Relaxed structures: WGe2

In WGe2, a fraction x of the W atoms was replaced by Mo. Every composition used one cell of 12 atoms with 4 of these sites, and the atoms and the lattice relaxed.

WGe2 (started in I4/mmm), relaxed in MS-B86bl (VASP):
{"group": "Fmmm", "cell": {"a": 4.675, "b": 4.687, "c": 8.194}, "sites": [["Ge", "8i", 0, 0, 0.336], ["W", "4a", 0, 0, 0]]}

MoW3Ge8 (Immm), relaxed in r2SCAN (our DFT code):
{"group": "Immm", "cell": {"a": 4.7, "b": 8.18, "c": 9.399}, "sites": [["Ge", "4g", 0, 0.3377, 0], ["Ge", "4h", 0, 0.3381, 0.5], ["Ge", "8l", 0, 0.1619, 0.2497], ["Mo", "2a", 0, 0, 0], ["W", "2c", 0, 0, 0.5], ["W", "4j", 0, 0.5, 0.2503]]}

MoW3Ge8 (Immm), relaxed in PBEsol (our DFT code):
{"group": "Immm", "cell": {"a": 4.672, "b": 8.189, "c": 9.343}, "sites": [["Ge", "4g", 0, 0.337, 0], ["Ge", "4h", 0, 0.3376, 0.5], ["Ge", "8l", 0, 0.1625, 0.2495], ["Mo", "2a", 0, 0, 0], ["W", "2c", 0, 0, 0.5], ["W", "4j", 0, 0.5, 0.2502]]}

MoWGe4 (Cmmm), relaxed in MS-B86bl (VASP):
{"group": "Cmmm", "cell": {"a": 4.675, "b": 8.191, "c": 4.687}, "sites": [["Ge", "4i", 0, 0.3363, 0], ["Ge", "4j", 0, 0.1638, 0.5], ["Mo", "2c", 0, 0.5, 0.5], ["W", "2a", 0, 0, 0]]}

MoWGe4 (Cmmm), relaxed in HSE06 (our DFT code):
{"group": "Cmmm", "cell": {"a": 4.68, "b": 8.156, "c": 4.681}, "sites": [["Ge", "4i", 0, 0.3385, 0], ["Ge", "4j", 0, 0.162, 0.5], ["Mo", "2c", 0, 0.5, 0.5], ["W", "2a", 0, 0, 0]]}

Mo3WGe8 (Immm), relaxed in r2SCAN (our DFT code):
{"group": "Immm", "cell": {"a": 4.696, "b": 8.187, "c": 9.392}, "sites": [["Ge", "4g", 0, 0.1614, 0], ["Ge", "4h", 0, 0.1618, 0.5], ["Ge", "8l", 0, 0.3382, 0.2503], ["Mo", "2b", 0, 0.5, 0.5], ["Mo", "4i", 0, 0, 0.2498], ["W", "2d", 0, 0.5, 0]]}

Mo3WGe8 (Immm), relaxed in PBEsol (our DFT code):
{"group": "Immm", "cell": {"a": 4.667, "b": 8.186, "c": 9.333}, "sites": [["Ge", "4g", 0, 0.1623, 0], ["Ge", "4h", 0, 0.1618, 0.5], ["Ge", "8l", 0, 0.3377, 0.2495], ["Mo", "2d", 0, 0.5, 0], ["Mo", "4i", 0, 0, 0.2502], ["W", "2b", 0, 0.5, 0.5]]}
